Relaxed structures: Li3TaO4

One point defect at a time was put into Li3TaO4: Ta vacancy; Li-on-Ta antisite; Ta interstitial. The perfect cell has 32 atoms. Its lattice was held, and the atoms relaxed.

A neutral Ta vacancy in Li3TaO4 (Pmn21), 32-atom cell, spin-polarized, relaxed in PBEsol:
31
Lattice="0 5.6257 4.8538 0 -5.6257 4.8538 6.5278 0 -4.8538" pbc="T T T"
O 4.886 -1.72 -2.026
O 6.482 0.997 -1.836
Li 4.99 -1.847 0.016
Li 3.269 0.965 -0.024
Ta 6.463 0.971 0.011
Li 4.878 3.732 0.019
O 4.754 -3.639 0.277
O 0.302 -0.491 0.394
O 1.393 1.575 0.377
O 3.33 -0.915 0.552
O 4.946 1.845 0.583
Li 4.917 -3.782 2.125
Li 0.043 -0.822 2.337
Ta 3.268 4.664 2.342
Ta 3.275 -0.929 2.408
Li 1.58 1.772 2.356
Li 1.834 -3.628 2.46
O 3.229 -4.806 2.861
O 1.698 -1.807 2.887
O 3.186 0.841 2.926
O 1.783 3.672 2.894
O 4.809 -1.831 2.964
Li 4.697 1.996 3.231
O 0.354 -4.851 4.696
Li 1.446 -1.967 4.802
Li 1.734 3.744 4.836
Li 3.2 1.016 4.904
O 3.197 -1.002 5.342
O 0.009 -0.793 5.476
O 1.429 1.894 5.468
Li 0.02 -1.44 7.259

A neutral Li-on-Ta antisite in Li3TaO4 (Pmn21), 32-atom cell, spin-polarized, relaxed in PBEsol:
32
Lattice="0 5.6257 4.8538 0 -5.6257 4.8538 6.5278 0 -4.8538" pbc="T T T"
O 4.853 -1.779 -1.968
Li 5.017 -1.862 0.011
Li 3.306 1.012 0.006
Li 4.871 3.689 -0.001
O 4.976 -3.787 0.284
O 3.292 -0.95 0.522
O 5.019 1.823 0.566
Li 0 -1.026 2.33
Li 4.861 -3.724 2.353
Ta 3.248 -0.932 2.377
Li 1.666 1.902 2.353
Ta 3.28 4.694 2.377
O 3.294 -4.771 2.89
Li 1.647 -3.724 2.91
O 4.758 -1.876 2.909
O 1.675 -1.779 2.886
O 0 0.944 2.908
O 3.234 0.855 2.89
Li 4.881 1.902 2.91
O 1.77 3.75 2.909
Ta 0 0.953 4.799
Li 1.511 -1.862 4.864
Li 3.222 1.012 4.86
Li 1.657 3.689 4.852
O 1.552 -3.787 5.138
O 0 4.739 5.11
O 3.236 -0.95 5.376
O 1.509 1.823 5.419
O 0 -0.775 5.46
Li 0 -4.705 5.643
Li 0 -1.036 7.717
O 0 0.916 8.575

A neutral Ta interstitial in Li3TaO4 (Pmn21), 32-atom cell, spin-polarized, relaxed in PBEsol:
33
Lattice="0 5.6257 4.8538 0 -5.6257 4.8538 6.5278 0 -4.8538" pbc="T T T"
Li 4.957 1.666 -1.576
Li 5.198 -1.741 -0.168
Ta 6.053 -4.794 -0.019
O 3.264 -1.297 0.118
Li 4.974 3.549 0.141
O 5.321 1.674 0.329
Li 3.264 0.694 0.502
O 6.384 4.738 0.583
O 4.784 -3.484 0.659
Ta 3.264 -2.411 1.71
Li 1.461 1.85 2.182
Li 5.067 1.85 2.182
Li 0.184 -1.115 2.459
Li 6.344 -1.115 2.459
O 3.264 1.204 2.48
Ta 3.264 4.628 2.49
O 1.673 3.699 2.85
O 4.855 3.699 2.85
O 3.264 -4.779 2.887
O 0.074 0.824 3.007
O 6.454 0.824 3.007
O 1.882 -2.075 3.062
O 4.646 -2.075 3.062
Li 1.571 -3.96 3.278
Ta 3.264 -0.374 3.444
Li 3.264 2.277 4.097
Li 1.33 3.885 4.686
Ta 0.475 0.832 4.835
Li 1.553 -2.077 4.994
O 1.207 -3.951 5.183
O 0.144 -0.888 5.437
O 3.264 -1.158 5.475
O 1.744 2.142 5.513
